Relaxed structures: PbSiGe2

In PbSiGe2, a fraction x of the Ge atoms was replaced by C. Every composition used one cell of 16 atoms with 8 of these sites, and the atoms and the lattice relaxed.

PbSiGe2 (Amm2), relaxed in vdW-DF2 (VASP):
{"group": "Amm2", "cell": {"a": 4.307, "b": 8.809, "c": 12.688}, "sites": [["Ge", "2a", 0, 0, 0.3904], ["Ge", "2b", 0.5, 0, 0.7306], ["Ge", "4d", 0, 0.2355, 0.5091], ["Pb", "2a", 0, 0, 0.8762], ["Pb", "2b", 0.5, 0, 0.2456], ["Si", "4e", 0.5, 0.2339, 0.6195]]}

Pb4Si4Ge5C3 (Imm2), relaxed in PBEsol (Quantum ESPRESSO):
{"group": "Imm2", "cell": {"a": 7.102, "b": 8.286, "c": 11.464}, "sites": [["C", "2b", 0, 0.5, 0.6162], ["C", "4d", 0, 0.1945, 0.9709], ["Ge", "2a", 0, 0, 0.0685], ["Ge", "4c", 0.1817, 0.5, 0.277], ["Ge", "4d", 0, 0.298, 0.5221], ["Pb", "2a", 0, 0, 0.6319], ["Pb", "2b", 0, 0.5, 0.0469], ["Pb", "4c", 0.2441, 0.5, 0.7572], ["Si", "8e", 0.2274, 0.2228, 0.8956]]}

Pb4Si4Ge5C3 (Imm2), relaxed in vdW-DF2 (VASP) (doubtful: it relaxed to a cell whose proportions differ from the given one's by over 8%):
{"group": "Imm2", "cell": {"a": 7.214, "b": 8.776, "c": 12.647}, "sites": [["C", "2a", 0, 0, 0.6131], ["C", "4d", 0, 0.3173, 0.9619], ["Ge", "2b", 0, 0.5, 0.0618], ["Ge", "4c", 0.1858, 0, 0.279], ["Ge", "4d", 0, 0.1961, 0.525], ["Pb", "2a", 0, 0, 0.038], ["Pb", "2b", 0, 0.5, 0.6283], ["Pb", "4c", 0.2443, 0, 0.7645], ["Si", "8e", 0.2273, 0.2843, 0.8995]]}

Pb4Si4Ge3C5 (Imm2), relaxed in PBEsol (Quantum ESPRESSO):
{"group": "Imm2", "cell": {"a": 7.247, "b": 7.672, "c": 10.64}, "sites": [["C", "2a", 0, 0, 0.6098], ["C", "4c", 0.2386, 0.5, 0.7774], ["C", "4d", 0, 0.2926, 0.9772], ["Ge", "2b", 0, 0.5, 0.0856], ["Ge", "4d", 0, 0.2046, 0.5024], ["Pb", "2a", 0, 0, 0.1254], ["Pb", "2b", 0, 0.5, 0.6368], ["Pb", "4c", 0.2315, 0, 0.7563], ["Si", "8e", 0.2186, 0.302, 0.8789]]}

Pb4Si4Ge3C5 (Imm2), relaxed in vdW-DF2 (VASP):
{"group": "Imm2", "cell": {"a": 7.501, "b": 8.087, "c": 11.215}, "sites": [["C", "2a", 0, 0, 0.6004], ["C", "4c", 0.2378, 0.5, 0.7868], ["C", "4d", 0, 0.3009, 0.9721], ["Ge", "2b", 0, 0.5, 0.0816], ["Ge", "4d", 0, 0.2044, 0.501], ["Pb", "2a", 0, 0, 0.1287], ["Pb", "2b", 0, 0.5, 0.6404], ["Pb", "4c", 0.2278, 0, 0.7559], ["Si", "8e", 0.2143, 0.3075, 0.8794]]}

Pb2Si2GeC3 (Amm2), relaxed in r2SCAN (VASP):
{"group": "Amm2", "cell": {"a": 3.28, "b": 7.763, "c": 10.678}, "sites": [["C", "2b", 0.5, 0, 0.7192], ["C", "4d", 0, 0.2061, 0.5215], ["Ge", "2a", 0, 0, 0.4184], ["Pb", "2a", 0, 0, 0.8785], ["Pb", "2b", 0.5, 0, 0.2155], ["Si", "4e", 0.5, 0.1896, 0.6127]]}

Pb2Si2GeC3 (Amm2), relaxed in PBEsol (Quantum ESPRESSO):
{"group": "Amm2", "cell": {"a": 3.259, "b": 7.767, "c": 10.567}, "sites": [["C", "2b", 0.5, 0, 0.7224], ["C", "4d", 0, 0.2069, 0.5204], ["Ge", "2a", 0, 0, 0.4175], ["Pb", "2a", 0, 0, 0.8824], ["Pb", "2b", 0.5, 0, 0.211], ["Si", "4e", 0.5, 0.1878, 0.6129]]}

Pb2Si2GeC3 (Amm2), relaxed in vdW-DF2 (VASP):
{"group": "Amm2", "cell": {"a": 3.276, "b": 8.234, "c": 11.511}, "sites": [["C", "2b", 0.5, 0, 0.7085], ["C", "4d", 0, 0.1979, 0.5269], ["Ge", "2a", 0, 0, 0.4232], ["Pb", "2a", 0, 0, 0.8818], ["Pb", "2b", 0.5, 0, 0.2117], ["Si", "4e", 0.5, 0.1842, 0.6105]]}

PbSiC2 (Amm2), relaxed in r2SCAN (VASP):
{"group": "Amm2", "cell": {"a": 3.276, "b": 7.968, "c": 10.102}, "sites": [["C", "2a", 0, 0, 0.4725], ["C", "2b", 0.5, 0, 0.7173], ["C", "4d", 0, 0.1649, 0.4985], ["Pb", "2a", 0, 0, 0.8839], ["Pb", "2b", 0.5, 0, 0.2169], ["Si", "4e", 0.5, 0.183, 0.6063]]}

PbSiC2 (Amm2), relaxed in PBEsol (Quantum ESPRESSO):
{"group": "Amm2", "cell": {"a": 3.245, "b": 7.82, "c": 9.619}, "sites": [["C", "2a", 0, 0, 0.4476], ["C", "2b", 0.5, 0, 0.7232], ["C", "4d", 0, 0.1671, 0.4968], ["Pb", "2a", 0, 0, 0.8955], ["Pb", "2b", 0.5, 0, 0.2261], ["Si", "4e", 0.5, 0.1858, 0.607]]}
